Relaxed structures: Mo4HgPb

Hydrostatic pressure was applied to Mo4HgPb. The atoms and the lattice relaxed at each pressure.

Mo4HgPb (C2/m), at 3 GPa, relaxed in PBEsol (GPAW):
{"group": "C2/m", "cell": {"a": 9.927, "b": 3.306, "c": 6.576, "beta": 109.33}, "sites": [["Hg", "2a", 0, 0, 0], ["Mo", "4i", 0.182, 0.5, 0.3408], ["Mo", "4i", 0.1845, 0.5, 0.8423], ["Pb", "2c", 0, 0, 0.5]]}

Mo4HgPb (C2/m), at 6 GPa, relaxed in PBEsol (GPAW):
{"group": "C2/m", "cell": {"a": 9.854, "b": 3.295, "c": 6.554, "beta": 109.42}, "sites": [["Hg", "2a", 0, 0, 0], ["Mo", "4i", 0.1814, 0.5, 0.3405], ["Mo", "4i", 0.1838, 0.5, 0.842], ["Pb", "2c", 0, 0, 0.5]]}

Mo4HgPb (C2/m), at 12 GPa, relaxed in PBEsol (GPAW):
{"group": "C2/m", "cell": {"a": 9.73, "b": 3.273, "c": 6.512, "beta": 109.56}, "sites": [["Hg", "2a", 0, 0, 0], ["Mo", "4i", 0.1804, 0.5, 0.3401], ["Mo", "4i", 0.1827, 0.5, 0.8414], ["Pb", "2c", 0, 0, 0.5]]}
